Relaxed structures: Sn5HgSe6

In Sn5HgSe6, one Sn atom in 15 (site 1 of 3) was replaced by Ag, Pb or Bi. All runs used one cell of 36 atoms, in which the atoms and the lattice relaxed.

Sn5HgSe6 (C2/m), relaxed in r2SCAN:
{"group": "C2/m", "cell": {"a": 7.307, "b": 12.655, "c": 7.329, "beta": 109.52}, "sites": [["Hg", "2a", 0, 0, 0], ["Se", "4i", 0.2498, 0.5, 0.2492], ["Se", "8j", 0.2498, 0.3339, 0.7496], ["Sn", "2d", 0, 0.5, 0.5], ["Sn", "4g", 0, 0.3338, 0], ["Sn", "4h", 0, 0.1678, 0.5]]}

Sn5HgSe6 (C2/m), relaxed in HSE06:
{"group": "C2/m", "cell": {"a": 7.319, "b": 12.611, "c": 7.367, "beta": 109.83}, "sites": [["Hg", "2a", 0, 0, 0], ["Se", "4i", 0.2458, 0, 0.7448], ["Se", "8j", 0.2434, 0.1629, 0.2436], ["Sn", "2d", 0, 0.5, 0.5], ["Sn", "4g", 0, 0.3315, 0], ["Sn", "4h", 0, 0.1643, 0.5]]}

Ag substituting for Sn (site 1 of 3) in Sn5HgSe6 (C2/m), 1 in 15, relaxed in r2SCAN:
{"group": "C2/m", "cell": {"a": 14.169, "b": 12.58, "c": 11.796, "beta": 115.25}, "sites": [["Ag", "2a", 0, 0, 0], ["Hg", "2c", 0, 0, 0.5], ["Hg", "4i", 0.174, 0.5, 0.8388], ["Se", "4i", 0.0142, 0, 0.7277], ["Se", "4i", 0.1608, 0.5, 0.5845], ["Se", "4i", 0.1628, 0.5, 0.0792], ["Se", "8j", 0.0004, 0.3293, 0.7503], ["Se", "8j", 0.1555, 0.1581, 0.0804], ["Se", "8j", 0.1793, 0.1727, 0.5927], ["Sn", "4g", 0, 0.3265, 0], ["Sn", "4h", 0, 0.3366, 0.5], ["Sn", "4i", 0.1641, 0.5, 0.3316], ["Sn", "8j", 0.1642, 0.168, 0.3298], ["Sn", "8j", 0.1711, 0.1663, 0.8335]]}

Ag substituting for Sn (site 1 of 3) in Sn5HgSe6 (C2/m), 1 in 15, relaxed in PBEsol:
{"group": "C2/m", "cell": {"a": 13.883, "b": 12.413, "c": 11.725, "beta": 115.45}, "sites": [["Ag", "2a", 0, 0, 0], ["Hg", "2c", 0, 0, 0.5], ["Hg", "4i", 0.1701, 0.5, 0.836], ["Se", "4i", 0.0094, 0, 0.7332], ["Se", "4i", 0.1623, 0.5, 0.08], ["Se", "4i", 0.1666, 0.5, 0.5848], ["Se", "8j", 0.0031, 0.3336, 0.7514], ["Se", "8j", 0.1579, 0.1557, 0.0797], ["Se", "8j", 0.1727, 0.1718, 0.5871], ["Sn", "4g", 0, 0.3283, 0], ["Sn", "4h", 0, 0.334, 0.5], ["Sn", "4i", 0.1656, 0.5, 0.3327], ["Sn", "8j", 0.1636, 0.1651, 0.3312], ["Sn", "8j", 0.1711, 0.1679, 0.8356]]}

Ag substituting for Sn (site 1 of 3) in Sn5HgSe6 (C2/m), 1 in 15, relaxed in HSE06:
{"group": "C2/m", "cell": {"a": 14.143, "b": 12.594, "c": 11.815, "beta": 115.2}, "sites": [["Ag", "2a", 0, 0, 0], ["Hg", "2c", 0, 0, 0.5], ["Hg", "4i", 0.1797, 0.5, 0.842], ["Se", "4i", 0.0156, 0, 0.7248], ["Se", "4i", 0.1598, 0.5, 0.0757], ["Se", "4i", 0.1607, 0.5, 0.585], ["Se", "8j", 0.0035, 0.33, 0.752], ["Se", "8j", 0.1578, 0.1568, 0.0831], ["Se", "8j", 0.1809, 0.1725, 0.5949], ["Sn", "4g", 0, 0.3303, 0], ["Sn", "4h", 0, 0.3382, 0.5], ["Sn", "4i", 0.1645, 0.5, 0.3318], ["Sn", "8j", 0.1634, 0.1687, 0.3287], ["Sn", "8j", 0.1706, 0.1676, 0.8321]]}

Pb substituting for Sn (site 1 of 3) in Sn5HgSe6 (C2/m), 1 in 15, relaxed in r2SCAN:
{"group": "C2/m", "cell": {"a": 14.053, "b": 12.675, "c": 11.97, "beta": 115.47}, "sites": [["Hg", "2c", 0, 0, 0.5], ["Hg", "4i", 0.1667, 0.5, 0.833], ["Pb", "2a", 0, 0, 0], ["Se", "4i", 0.0027, 0, 0.2567], ["Se", "4i", 0.1659, 0.5, 0.5831], ["Se", "4i", 0.1664, 0.5, 0.0827], ["Se", "8j", 0.0006, 0.334, 0.2501], ["Se", "8j", 0.166, 0.1653, 0.5824], ["Se", "8j", 0.17, 0.169, 0.0848], ["Sn", "4g", 0, 0.3332, 0], ["Sn", "4h", 0, 0.334, 0.5], ["Sn", "4i", 0.1667, 0.5, 0.3334], ["Sn", "8j", 0.1661, 0.1662, 0.8327], ["Sn", "8j", 0.1668, 0.1679, 0.3342]]}

Pb substituting for Sn (site 1 of 3) in Sn5HgSe6 (C2/m), 1 in 15, relaxed in PBEsol:
{"group": "C2/m", "cell": {"a": 13.899, "b": 12.535, "c": 11.83, "beta": 115.51}, "sites": [["Hg", "2c", 0, 0, 0.5], ["Hg", "4i", 0.1664, 0.5, 0.8332], ["Pb", "2a", 0, 0, 0], ["Se", "4i", 0.0025, 0, 0.2573], ["Se", "4i", 0.1662, 0.5, 0.5842], ["Se", "4i", 0.1663, 0.5, 0.0818], ["Se", "8j", 0.0001, 0.3342, 0.7501], ["Se", "8j", 0.1657, 0.1655, 0.5826], ["Se", "8j", 0.1705, 0.1686, 0.0852], ["Sn", "4g", 0, 0.3328, 0], ["Sn", "4h", 0, 0.3339, 0.5], ["Sn", "4i", 0.1668, 0.5, 0.3334], ["Sn", "8j", 0.1656, 0.1657, 0.8325], ["Sn", "8j", 0.1673, 0.1683, 0.3338]]}

Pb substituting for Sn (site 1 of 3) in Sn5HgSe6 (C2/m), 1 in 15, relaxed in HSE06:
{"group": "C2/m", "cell": {"a": 14.097, "b": 12.614, "c": 12.051, "beta": 115.75}, "sites": [["Hg", "2c", 0, 0, 0.5], ["Hg", "4i", 0.1666, 0.5, 0.8316], ["Pb", "2a", 0, 0, 0], ["Se", "4i", 0.0064, 0, 0.2561], ["Se", "4i", 0.1613, 0.5, 0.0817], ["Se", "4i", 0.1687, 0.5, 0.5828], ["Se", "8j", 0.0048, 0.3366, 0.7524], ["Se", "8j", 0.1622, 0.162, 0.5798], ["Se", "8j", 0.1756, 0.1643, 0.0868], ["Sn", "4g", 0, 0.3379, 0], ["Sn", "4h", 0, 0.3319, 0.5], ["Sn", "4i", 0.1675, 0.5, 0.3329], ["Sn", "8j", 0.1656, 0.1693, 0.8338], ["Sn", "8j", 0.1672, 0.1642, 0.3356]]}

Bi substituting for Sn (site 1 of 3) in Sn5HgSe6 (C2/m), 1 in 15, relaxed in r2SCAN:
{"group": "C2/m", "cell": {"a": 14.089, "b": 12.673, "c": 11.956, "beta": 114.92}, "sites": [["Bi", "2d", 0, 0.5, 0.5], ["Hg", "2b", 0, 0.5, 0], ["Hg", "4i", 0.1652, 0, 0.3338], ["Se", "4i", 0.0096, 0.5, 0.256], ["Se", "4i", 0.1629, 0, 0.0824], ["Se", "4i", 0.1656, 0, 0.5828], ["Se", "8j", 0.0005, 0.1687, 0.7503], ["Se", "8j", 0.1643, 0.3353, 0.5843], ["Se", "8j", 0.1749, 0.3295, 0.0893], ["Sn", "4g", 0, 0.1635, 0], ["Sn", "4h", 0, 0.1678, 0.5], ["Sn", "4i", 0.166, 0, 0.833], ["Sn", "8j", 0.1659, 0.3354, 0.3319], ["Sn", "8j", 0.1681, 0.3287, 0.8342]]}

Bi substituting for Sn (site 1 of 3) in Sn5HgSe6 (C2/m), 1 in 15, relaxed in PBEsol:
{"group": "C2/m", "cell": {"a": 13.882, "b": 12.536, "c": 11.835, "beta": 115.16}, "sites": [["Bi", "2d", 0, 0.5, 0.5], ["Hg", "2b", 0, 0.5, 0], ["Hg", "4i", 0.1636, 0, 0.3323], ["Se", "4i", 0.0048, 0.5, 0.252], ["Se", "4i", 0.166, 0, 0.084], ["Se", "4i", 0.1662, 0, 0.5826], ["Se", "8j", 0.0004, 0.1672, 0.25], ["Se", "8j", 0.1667, 0.3352, 0.5842], ["Se", "8j", 0.1699, 0.3314, 0.0856], ["Sn", "4g", 0, 0.1655, 0], ["Sn", "4h", 0, 0.1677, 0.5], ["Sn", "4i", 0.166, 0, 0.8332], ["Sn", "8j", 0.1662, 0.3346, 0.3324], ["Sn", "8j", 0.1682, 0.3306, 0.8351]]}

Bi substituting for Sn (site 1 of 3) in Sn5HgSe6 (C2/m), 1 in 15, relaxed in HSE06:
{"group": "C2/m", "cell": {"a": 14.067, "b": 12.659, "c": 11.978, "beta": 115.09}, "sites": [["Bi", "2d", 0, 0.5, 0.5], ["Hg", "2b", 0, 0.5, 0], ["Hg", "4i", 0.1657, 0, 0.3346], ["Se", "4i", 0.0092, 0.5, 0.256], ["Se", "4i", 0.1627, 0, 0.5804], ["Se", "4i", 0.1659, 0, 0.084], ["Se", "8j", 0.0034, 0.1653, 0.2515], ["Se", "8j", 0.1671, 0.3392, 0.586], ["Se", "8j", 0.1738, 0.3292, 0.0888], ["Sn", "4g", 0, 0.1647, 0], ["Sn", "4h", 0, 0.1655, 0.5], ["Sn", "4i", 0.1659, 0, 0.8329], ["Sn", "8j", 0.165, 0.3344, 0.3319], ["Sn", "8j", 0.1697, 0.3302, 0.8349]]}
